Au2MgZn (P4/mmm)

This crystal was built from Au2AgZn (Pmmm) by replacing Ag by Mg.

Structure relaxed by r2SCAN in the program VASP. Also run on that structure: RPA@r2SCAN (VASP). Relaxed separately: the machine-learned potential SevenNet-l3i5 and GAM (VASP).

Computing times, on virtual CPUs of a shared AMD EPYC server
Method | k-points | One run
r2SCAN (VASP) | 13×13×5 | not given
r2SCAN (GPAW) | 13×13×5 | 6.3 min on 2 CPUs
GAM (VASP) | 13×13×5 | not given
RPA@r2SCAN (VASP) | n/a | not given
SevenNet-l3i5 | n/a | under 1 s on 1 CPU
One run is the wall time to compute the 4-atom cell from scratch, at fixed geometry with those k-points, plus any analysis of its bands, orbitals and charges, which differs between methods. The RPA's time for a cell covers about twenty starts of its program, on the primitive cell and several k-meshes, which count as one run.

The cell's proportions changed by 31% as it relaxed. The RPA's numerical error is about 5 meV per atom in a crystal with a clear gap and 15 in one without, or at times three times that, so it doesn't resolve smaller differences. The Fermi velocity is from interpolated bands, which at times puts it 10 to 20% too low. GAM is a nonseparable gradient functional of the Minnesota family, made for molecules, including those with transition metals. The density of states is a broadened average over interpolated bands, and can be 20% or more from the value at the Fermi level itself.

data_Au2MgZn
_symmetry_space_group_name_H-M 'P4/mmm'
_symmetry_Int_Tables_number 123
_cell_length_a 3.243
_cell_length_b 3.243
_cell_length_c 6.27
_cell_angle_alpha 90
_cell_angle_beta 90
_cell_angle_gamma 90
loop_
_atom_site_label
_atom_site_fract_x
_atom_site_fract_y
_atom_site_fract_z
Zn1 0 0 0.5
Mg1 0 0 0
Au1 0.5 0.5 0.2593

At 0 K, SevenNet-l3i5 finds almost no stiffness against one strain.

Property | Method and value
Formation energy (eV/atom) | r2SCAN gives −0.433, RPA@r2SCAN gives −0.420, SevenNet-l3i5 gives −0.419, GAM gives −0.278
Volume per atom (Å³) | r2SCAN gives 16.48, SevenNet-l3i5 gives 17.21, GAM gives 17.73
Density of states at E_F (states/eV per atom) | r2SCAN gives 0.23, GAM gives 0.26
Mean Fermi velocity (10⁵ m/s) | r2SCAN gives 13.3, GAM gives 12.4

It has no band gap in r2SCAN.